Relaxed structures: PbNbNO2

In PbNbNO2, a fraction x of the Pb atoms was replaced by Ba. Every composition used one cell of 10 atoms with 2 of these sites, and the atoms and the lattice relaxed.

PbNbNO2 (I4cm), relaxed in r2SCAN (our DFT code):
{"group": "I4cm", "cell": {"a": 5.524, "c": 9.221}, "sites": [["N", "4a", 0, 0, 0.0355], ["Nb", "4a", 0, 0, 0.2318], ["O", "8c", 0.2094, 0.2906, 0.778], ["Pb", "4b", 0, 0.5, 0.4799]]}

PbNbNO2 (I4cm), relaxed in TM (VASP):
{"group": "I4cm", "cell": {"a": 5.555, "c": 8.874}, "sites": [["N", "4a", 0, 0, 0.0281], ["Nb", "4a", 0, 0, 0.2349], ["O", "8c", 0.2029, 0.2971, 0.7737], ["Pb", "4b", 0, 0.5, 0.4929]]}

BaPbNb2N2O4 (I4mm), relaxed in PBEsol (our DFT code):
{"group": "I4mm", "cell": {"a": 5.637, "c": 8.836}, "sites": [["Ba", "2a", 0, 0, 0.9935], ["N", "4b", 0, 0.5, 0.0306], ["Nb", "4b", 0, 0.5, 0.2364], ["O", "8c", 0.2457, 0.2457, 0.276], ["Pb", "2a", 0, 0, 0.4752]]}

BaPbNb2N2O4 (I4mm), relaxed in TM (VASP):
{"group": "I4mm", "cell": {"a": 5.686, "c": 8.784}, "sites": [["Ba", "2a", 0, 0, 0.9964], ["N", "4b", 0, 0.5, 0.0295], ["Nb", "4b", 0, 0.5, 0.2361], ["O", "8c", 0.2453, 0.2453, 0.2753], ["Pb", "2a", 0, 0, 0.4778]]}

BaNbNO2 (P4mm), relaxed in TM (VASP):
{"group": "P4mm", "cell": {"a": 4.07, "c": 4.354}, "sites": [["Ba", "1b", 0.5, 0.5, 0.0057], ["N", "1a", 0, 0, 0.9417], ["Nb", "1a", 0, 0, 0.5257], ["O", "2c", 0, 0.5, 0.4601]]}
